Computed properties of Ti2TaAl (Fm-3m)

Ti2TaAl was modelled from Ti2TaSn (Fm-3m) by replacing Sn by Al.

How was it computed?
The geometry is from r2SCAN (our DFT code, 500 eV cutoff) under symmetry constraints. Values from PBEsol (our DFT code) follow a separate relaxation.

Computing times, on virtual CPUs of a shared AMD EPYC server
Method | k-points | One run
r2SCAN (our DFT code) | 10×10×10 | 17 s on 1 CPU
PBEsol (our DFT code) | 10×10×10 | 9.1 s on 1 CPU
LAK (VASP) | 10×10×10 | not given
MS-B86bl (VASP) | 10×10×10 | not given
HSE06 (our DFT code) | 8×8×8 | 31 s on 2 CPUs
HSE12 (our DFT code) | 8×8×8 | 32 s on 2 CPUs
RPA@r2SCAN (VASP) | n/a | not given
PBEsol+DMFT (w2dynamics) | 16×16×16 | not given
One run is the wall time to compute the 4-atom cell from scratch, at fixed geometry with those k-points, plus any analysis of its bands, orbitals and charges, which differs between methods. The RPA's time for a cell covers about twenty starts of its program, on the primitive cell and several k-meshes, which count as one run. DMFT's k-points and times are for primitive cells, which can have fewer atoms, and one run covers its bands and all the iterations of its loop.

The plasma energy is the unscreened one, from the bands' slopes on the Fermi surface, which was sampled on a fine grid of its own, and not on the k-mesh. It is not the plasmon's energy, which is shifted by transitions between bands. Among metals that have been measured, Drude fits to optical data mostly come within 10% of such values for simple and noble metals. They are up to about 40% lower for transition metals and their compounds, and lower still for strongly correlated ones. Spin-orbit coupling can matter with Ta: in tests on metals with 5d elements, it lowered the plasma energy by 5% typically and 17% at most. The resistivity is only the part that phonons cause in a perfect, ordered crystal, by the Boltzmann equation with harmonic phonons and no thermal expansion. In tests, half of 74 compounds measured 1.1 to 2 times r2SCAN's value, or 1.2 to 2.1 times PBEsol's, in part from their defects. A quarter measured more, carbides often several times as much, and a few about a third less than was computed. Spin-orbit coupling is left out, and can matter with Ta: in tests with Ta, W, Re, Ir and Pt, leaving it out put the resistivity 4 to 36% low. With a mean free path under about 3 nm a real metal's resistivity begins to saturate. That is left out, and may be why PBEsol puts titanium's and vanadium's about 25% high. Vanadium's is 60% high in r2SCAN, which makes its coupling too strong.

Where are the atoms?
The crystal is cubic (Fm-3m). Its primitive cell in JSON:
{"lattice_angstrom": [[0.0, 3.2187, 3.2187], [3.2187, 0.0, 3.2187], [3.2187, 3.2187, 0.0]], "species": ["Ti", "Ti", "Al", "Ta"], "fractional": [[0.25, 0.25, 0.25], [0.75, 0.75, 0.75], [0.5, 0.5, 0.5], [0.0, 0.0, 0.0]]}

What does the calculation predict?
Property | r2SCAN | PBEsol
Formation energy (eV/atom) | −0.199 | −0.184
Volume per atom (Å³) | 16.67 | 16.31
Resistivity from phonons at 300 K (mean over directions), in μΩ cm | 39.7 | 39.6
Drude plasma energy (mean over directions), in eV | 4.38 | 4.23

It has no band gap in r2SCAN, and the states at the Fermi level are mainly Ti d and Ta d. It has none in HSE06 or HSE12 either. Dynamical mean-field theory (PBEsol+DMFT in w2dynamics; U = 3.7 eV and J = 0.57 eV on Ti d) describes the paramagnet at 600 K. Such results depend on U and J. The paramagnet is a Fermi liquid. It has a mass enhancement of 1.1 and no large unscreened d moment.

What is known of its stability?
At 0 K, r2SCAN finds no imaginary vibration in a supercell of 256 atoms. The RPA's numerical error is about 5 meV per atom in a crystal with a clear gap and 15 in one without, or at times three times that, so it doesn't resolve smaller differences. In RPA@r2SCAN (VASP), at the r2SCAN geometry, this crystal's formation energy from the elements is −0.168 eV/atom.